Computed properties of Sr2MgP2 (Cmc21)

This crystal was built from Sr2MgBi2 (Cmc21) by replacing Bi by P.

Method
VASP relaxed the cell in r2SCAN, with PBE PAW potentials (Mg, P, Sr_sv), a 450 eV cutoff, Gaussian smearing of 0.02 eV. That geometry also served for G0W0@HSE06 (VASP). A copy was also relaxed with PBEsol (VASP) and the machine-learned potential PET-OMat-S.

Computing times, on virtual CPUs of a shared Intel Xeon server
Method | k-points | One run
r2SCAN (VASP) | 5×3×5 | not given
PBEsol (VASP) | 5×3×5 | not given
GLLB-SC (GPAW) | 5×3×5 | 3.5 min on 2 CPUs
rMGGAC (VASP) | 5×3×5 | not given
HSE06 (VASP) | 3×2×3 | not given
DD-r2SCANH (VASP) | 3×2×3 | not given
G0W0@HSE06 (VASP) | 3×2×3 | not given
QSGW (VASP) | 2×1×2 | not given
PET-OMat-S | n/a | under 1 s on 1 CPU
One run is the wall time to compute the 10-atom cell from scratch, at fixed geometry with those k-points, plus any analysis of its bands, orbitals and charges, which differs between methods. One run of DD-r2SCANH (VASP) leaves out the run for its permittivity.

The G0W0@HSE06 gap is rough, as its basis and k-mesh aren't fully converged. The formation energy's elemental references include orthorhombic P.

Structure
data_Sr2MgP2
_symmetry_space_group_name_H-M 'Cmc21'
_symmetry_Int_Tables_number 36
_cell_length_a 4.334
_cell_length_b 16.416
_cell_length_c 7.576
_cell_angle_alpha 90
_cell_angle_beta 90
_cell_angle_gamma 90
loop_
_atom_site_label
_atom_site_fract_x
_atom_site_fract_y
_atom_site_fract_z
Mg1 0 0.5946 0.3493
Sr1 0 0.0386 0.9968
Sr2 0 0.204 0.6611
P1 0 0.17 0.2687
P2 0 0.4417 0.1966

Stability
At 0 K, PBEsol finds no imaginary vibration at the zone centre.

Properties
Property | r2SCAN | G0W0@HSE06 | PBEsol | PET-OMat-S
Band gap (eV) | 1.63 | 2.34 | 1.18 | n/a
Formation energy (eV/atom) | −1.229 | n/a | −1.053 | −1.045
Volume per atom (Å³) | 26.95 | n/a | 26.21 | 27.16
Bulk modulus (GPa) | 48 | n/a | 47 | 43
Harmonic-mean electron mass (m_e) | 0.390 | n/a | 0.358 | n/a
Harmonic-mean hole mass (m_e) | 0.64 | n/a | 0.55 | n/a

In r2SCAN the gap is indirect; the valence edge is mainly P p; the conduction edge is mainly Sr d. QSGW tends to overestimate gaps. The self-consistent QSGW in the program VASP gives a band gap of 2.55 eV.